Relaxed structures: ZrTe2

In ZrTe2, a fraction x of the Te atoms was replaced by Se. Every composition used one cell of 6 atoms with 4 of these sites, and the atoms and the lattice relaxed.

ZrTe2 (C2/m), relaxed in PBEsol (our DFT code):
{"group": "C2/m", "cell": {"a": 11.042, "b": 3.861, "c": 8.386, "beta": 120.48}, "sites": [["Te", "4i", 0.0915, 0.5, 0.8893], ["Te", "4i", 0.1538, 0, 0.5497], ["Zr", "4i", 0.1514, 0, 0.1945]]}

ZrTe2 (C2/m), relaxed in vdW-DF3-opt2 (Quantum ESPRESSO):
{"group": "C2/m", "cell": {"a": 11.227, "b": 3.899, "c": 8.459, "beta": 120.82}, "sites": [["Te", "4i", 0.0909, 0.5, 0.8894], ["Te", "4i", 0.1541, 0, 0.5512], ["Zr", "4i", 0.1512, 0, 0.1952]]}

ZrTe2 (C2/m), relaxed in HSE06 (our DFT code):
{"group": "C2/m", "cell": {"a": 11.223, "b": 3.895, "c": 8.461, "beta": 121.07}, "sites": [["Te", "4i", 0.0906, 0.5, 0.8915], ["Te", "4i", 0.1541, 0, 0.5498], ["Zr", "4i", 0.1524, 0, 0.1969]]}

ZrTe2 (C2/m), relaxed in LDA (CP2K):
{"group": "C2/m", "cell": {"a": 11.087, "b": 3.858, "c": 8.359, "beta": 120.77}, "sites": [["Te", "4i", 0.0911, 0.5, 0.8899], ["Te", "4i", 0.1548, 0, 0.5518], ["Zr", "4i", 0.1509, 0, 0.1951]]}

Zr2Te3Se (Cm), relaxed in vdW-DF3-opt2 (Quantum ESPRESSO):
{"group": "Cm", "cell": {"a": 11.102, "b": 3.851, "c": 8.272, "beta": 121.32}, "sites": [["Se", "2a", 0.1633, 0, 0.5548], ["Te", "2a", 0.0861, 0.5, 0.8872], ["Te", "2a", 0.3569, 0.5, 0.4507], ["Te", "2a", 0.4049, 0, 0.1107], ["Zr", "2a", 0.1516, 0, 0.2055], ["Zr", "2a", 0.3372, 0.5, 0.7911]]}

Zr2Te3Se (Cm), relaxed in r2SCAN (our DFT code):
{"group": "Cm", "cell": {"a": 11.416, "b": 3.867, "c": 8.344, "beta": 122.23}, "sites": [["Se", "2a", 0.1647, 0, 0.5576], ["Te", "2a", 0.0848, 0.5, 0.8907], ["Te", "2a", 0.3548, 0.5, 0.4481], ["Te", "2a", 0.4071, 0, 0.1077], ["Zr", "2a", 0.1513, 0, 0.2093], ["Zr", "2a", 0.3373, 0.5, 0.7866]]}

Zr2Te3Se (Cm), relaxed in HSE06 (our DFT code):
{"group": "Cm", "cell": {"a": 11.175, "b": 3.845, "c": 8.262, "beta": 121.56}, "sites": [["Se", "2a", 0.1645, 0, 0.5564], ["Te", "2a", 0.0859, 0.5, 0.8892], ["Te", "2a", 0.3555, 0.5, 0.4494], ["Te", "2a", 0.4051, 0, 0.1086], ["Zr", "2a", 0.1525, 0, 0.2081], ["Zr", "2a", 0.3366, 0.5, 0.7884]]}

ZrTeSe (Cm), relaxed in PBEsol (our DFT code):
{"group": "Cm", "cell": {"a": 10.8, "b": 3.714, "c": 8.135, "beta": 120.95}, "sites": [["Se", "2a", 0.0907, 0.5, 0.8977], ["Se", "2a", 0.3396, 0.5, 0.4464], ["Te", "2a", 0.1432, 0, 0.5471], ["Te", "2a", 0.4101, 0, 0.1118], ["Zr", "2a", 0.1611, 0, 0.1991], ["Zr", "2a", 0.3553, 0.5, 0.7978]]}

ZrTeSe (Cm), relaxed in vdW-DF3-opt2 (Quantum ESPRESSO):
{"group": "Cm", "cell": {"a": 11.028, "b": 3.743, "c": 8.206, "beta": 121.46}, "sites": [["Se", "2a", 0.0885, 0.5, 0.8973], ["Se", "2a", 0.3398, 0.5, 0.4448], ["Te", "2a", 0.1442, 0, 0.5494], ["Te", "2a", 0.41, 0, 0.1112], ["Zr", "2a", 0.161, 0, 0.2005], ["Zr", "2a", 0.3566, 0.5, 0.7968]]}

ZrTeSe (Cm), relaxed in HSE06 (our DFT code):
{"group": "Cm", "cell": {"a": 11.215, "b": 3.731, "c": 8.228, "beta": 122.22}, "sites": [["Se", "2a", 0.0858, 0.5, 0.8999], ["Se", "2a", 0.3397, 0.5, 0.4434], ["Te", "2a", 0.146, 0, 0.55], ["Te", "2a", 0.4103, 0, 0.109], ["Zr", "2a", 0.1612, 0, 0.204], ["Zr", "2a", 0.3571, 0.5, 0.7937]]}

ZrTeSe (Cm), relaxed in LDA (CP2K):
{"group": "Cm", "cell": {"a": 10.795, "b": 3.704, "c": 8.097, "beta": 121.1}, "sites": [["Se", "2a", 0.0898, 0.5, 0.8979], ["Se", "2a", 0.3393, 0.5, 0.4452], ["Te", "2a", 0.1442, 0, 0.5491], ["Te", "2a", 0.4094, 0, 0.1106], ["Zr", "2a", 0.161, 0, 0.1998], ["Zr", "2a", 0.3562, 0.5, 0.7974]]}

Zr2TeSe3 (Cm), relaxed in PBEsol (our DFT code):
{"group": "Cm", "cell": {"a": 10.377, "b": 3.645, "c": 7.987, "beta": 119.61}, "sites": [["Se", "2a", 0.0859, 0.5, 0.8926], ["Se", "2a", 0.1606, 0, 0.5494], ["Se", "2a", 0.4055, 0, 0.1056], ["Te", "2a", 0.3603, 0.5, 0.4564], ["Zr", "2a", 0.1479, 0, 0.1903], ["Zr", "2a", 0.3398, 0.5, 0.8058]]}

Zr2TeSe3 (Cm), relaxed in vdW-DF3-opt2 (Quantum ESPRESSO):
{"group": "Cm", "cell": {"a": 10.569, "b": 3.674, "c": 8.05, "beta": 120.02}, "sites": [["Se", "2a", 0.0856, 0.5, 0.8927], ["Se", "2a", 0.1608, 0, 0.5513], ["Se", "2a", 0.4064, 0, 0.1057], ["Te", "2a", 0.3596, 0.5, 0.4544], ["Zr", "2a", 0.1471, 0, 0.1909], ["Zr", "2a", 0.3404, 0.5, 0.805]]}

Zr2TeSe3 (Cm), relaxed in r2SCAN (our DFT code):
{"group": "Cm", "cell": {"a": 10.966, "b": 3.672, "c": 8.148, "beta": 121.53}, "sites": [["Se", "2a", 0.0832, 0.5, 0.8965], ["Se", "2a", 0.1616, 0, 0.5539], ["Se", "2a", 0.4095, 0, 0.1024], ["Te", "2a", 0.358, 0.5, 0.4516], ["Zr", "2a", 0.1451, 0, 0.1948], ["Zr", "2a", 0.3426, 0.5, 0.8007]]}

Zr2TeSe3 (Cm), relaxed in HSE06 (our DFT code):
{"group": "Cm", "cell": {"a": 10.605, "b": 3.671, "c": 8.06, "beta": 120.49}, "sites": [["Se", "2a", 0.0848, 0.5, 0.8947], ["Se", "2a", 0.1604, 0, 0.55], ["Se", "2a", 0.407, 0, 0.1035], ["Te", "2a", 0.3595, 0.5, 0.4557], ["Zr", "2a", 0.1487, 0, 0.1931], ["Zr", "2a", 0.3396, 0.5, 0.8031]]}

ZrSe2 (C2/m), relaxed in PBEsol (our DFT code):
{"group": "C2/m", "cell": {"a": 10.264, "b": 3.604, "c": 7.785, "beta": 120.35}, "sites": [["Se", "4i", 0.0898, 0.5, 0.8918], ["Se", "4i", 0.1487, 0, 0.5477], ["Zr", "4i", 0.1596, 0, 0.2041]]}

ZrSe2 (C2/m), relaxed in vdW-DF3-opt2 (Quantum ESPRESSO):
{"group": "C2/m", "cell": {"a": 10.428, "b": 3.632, "c": 7.835, "beta": 120.6}, "sites": [["Se", "4i", 0.0892, 0.5, 0.8914], ["Se", "4i", 0.1496, 0, 0.5497], ["Zr", "4i", 0.1592, 0, 0.2048]]}

ZrSe2 (C2/m), relaxed in r2SCAN (our DFT code):
{"group": "C2/m", "cell": {"a": 10.688, "b": 3.649, "c": 7.878, "beta": 121.38}, "sites": [["Se", "4i", 0.0879, 0.5, 0.8943], ["Se", "4i", 0.1513, 0, 0.553], ["Zr", "4i", 0.1588, 0, 0.2086]]}

ZrSe2 (C2/m), relaxed in HSE06 (our DFT code):
{"group": "C2/m", "cell": {"a": 10.541, "b": 3.631, "c": 7.827, "beta": 120.99}, "sites": [["Se", "4i", 0.0887, 0.5, 0.8937], ["Se", "4i", 0.1508, 0, 0.5516], ["Zr", "4i", 0.1597, 0, 0.2081]]}
